Relaxed structures: TiNbCN

One point defect at a time was put into TiNbCN: N-on-C antisite; Ti vacancy; Ti-on-Nb antisite. The perfect cell has 32 atoms. Its lattice was held, and the atoms relaxed.

A neutral N-on-C antisite in TiNbCN (P-1), 32-atom cell, relaxed in r2SCAN:
32
Lattice="-4.2123 -1.5424 -5.2638 -5.1465 4.6271 -0.0015 0.9342 6.1695 -5.2624" pbc="T T T"
Nb -4.742 6.156 -9.878
C -6.114 7.712 -9.172
Ti -2.291 4.63 -8.522
Ti -7.443 6.165 -8.532
N -3.742 3.083 -7.887
N -3.741 6.18 -7.899
Ti -5.195 4.632 -7.256
Ti -5.19 7.711 -7.253
C -6.513 3.08 -6.628
C -1.365 4.627 -6.625
C -6.524 6.172 -6.627
Nb -2.747 3.093 -5.938
Nb -7.899 4.619 -5.92
Nb -2.752 6.17 -5.915
N -4.211 1.546 -5.269
N -4.212 4.634 -5.259
N 0.927 6.157 -5.259
N -4.218 7.713 -5.257
Nb -5.675 3.099 -4.611
Nb -0.526 4.649 -4.621
Nb -5.671 6.142 -4.626
N -1.908 3.084 -3.893
C -7.06 4.629 -3.901
C -1.91 6.168 -3.897
Ti -3.229 1.523 -3.265
Ti -3.229 4.648 -3.255
N -4.67 3.085 -2.642
N -4.681 6.161 -2.64
Ti -0.984 3.082 -1.969
Ti -6.13 4.626 -1.995
C -2.309 1.546 -1.367
Nb -3.691 3.087 -0.662

A neutral N-on-C antisite in TiNbCN (P-1), 32-atom cell, relaxed in PBEsol:
32
Lattice="-4.1794 -1.5322 -5.2258 -5.1072 4.5968 -0.0008 0.9278 6.129 -5.2251" pbc="T T T"
Nb -4.694 6.121 -9.801
C -6.069 7.661 -9.105
Ti -2.281 4.598 -8.466
Ti -7.392 6.126 -8.473
N -3.712 3.063 -7.83
N -3.711 6.138 -7.843
Ti -5.147 4.603 -7.2
Ti -5.143 7.661 -7.199
C -6.463 3.062 -6.578
C -1.355 4.598 -6.576
C -6.471 6.13 -6.578
Nb -2.734 3.068 -5.896
Nb -7.849 4.592 -5.883
Nb -2.741 6.131 -5.879
N -4.18 1.536 -5.231
N -4.181 4.604 -5.221
N 0.92 6.117 -5.22
N -4.182 7.663 -5.22
Nb -5.621 3.074 -4.572
Nb -0.513 4.609 -4.578
Nb -5.62 6.113 -4.583
N -1.899 3.064 -3.866
C -7.004 4.597 -3.876
C -1.893 6.128 -3.873
Ti -3.209 1.519 -3.246
Ti -3.209 4.612 -3.239
N -4.636 3.064 -2.621
N -4.643 6.122 -2.62
Ti -0.969 3.062 -1.962
Ti -6.075 4.596 -1.977
C -2.288 1.534 -1.355
Nb -3.67 3.064 -0.661

A neutral Ti-on-Nb antisite in TiNbCN (P-1), 32-atom cell, relaxed in r2SCAN:
32
Lattice="-4.2123 -1.5424 -5.2638 -5.1465 4.6271 -0.0015 0.9342 6.1695 -5.2624" pbc="T T T"
Nb -4.738 6.171 -9.87
C -6.093 7.732 -9.189
Ti -2.286 4.628 -8.547
Ti -7.451 6.156 -8.528
N -3.744 3.082 -7.898
N -3.741 6.171 -7.896
Ti -5.193 7.715 -7.261
Ti -5.195 4.621 -7.248
C -6.516 3.087 -6.583
C -1.373 4.626 -6.62
C -6.521 6.172 -6.624
Nb -2.77 3.085 -5.919
Nb -7.903 4.629 -5.915
Nb -2.758 6.167 -5.92
N -4.232 1.564 -5.251
N -9.353 3.082 -5.264
N -4.237 4.606 -5.254
N -4.208 7.716 -5.262
Ti -5.617 3.079 -4.593
Nb -0.525 4.631 -4.599
Nb -5.674 6.168 -4.608
C -1.908 3.084 -3.904
C -7.027 4.606 -3.925
C -1.909 6.171 -3.901
Ti -3.255 1.561 -3.266
Ti -3.244 4.622 -3.298
N -4.69 3.087 -2.659
N -4.678 6.168 -2.629
Ti -0.984 3.087 -1.982
Ti -6.123 4.627 -2.006
C -2.308 1.538 -1.363
Nb -3.687 3.086 -0.66

A neutral Ti-on-Nb antisite in TiNbCN (P-1), 32-atom cell, relaxed in PBEsol:
32
Lattice="-4.1794 -1.5322 -5.2258 -5.1072 4.5968 -0.0008 0.9278 6.129 -5.2251" pbc="T T T"
Nb -4.689 6.133 -9.795
C -6.046 7.682 -9.121
Ti -2.276 4.597 -8.486
Ti -7.396 6.121 -8.474
N -3.714 3.063 -7.842
N -3.712 6.13 -7.839
Ti -5.147 4.591 -7.193
Ti -5.142 7.667 -7.207
C -1.361 4.596 -6.573
C -6.469 6.132 -6.575
C -6.461 3.067 -6.539
Nb -2.757 3.066 -5.879
Nb -7.851 4.597 -5.877
Nb -2.746 6.125 -5.881
N -4.199 1.555 -5.213
N -9.282 3.061 -5.226
N -4.204 4.574 -5.216
N -4.176 7.665 -5.224
Ti -5.579 3.061 -4.561
Nb -0.513 4.599 -4.564
Nb -5.617 6.124 -4.57
C -1.892 3.063 -3.876
C -6.975 4.576 -3.894
C -1.895 6.13 -3.874
Ti -3.232 1.546 -3.251
Ti -3.227 4.591 -3.266
N -4.654 3.067 -2.639
N -4.642 6.127 -2.61
Ti -0.967 3.067 -1.965
Ti -6.069 4.594 -1.987
C -2.29 1.528 -1.351
Nb -3.667 3.067 -0.659
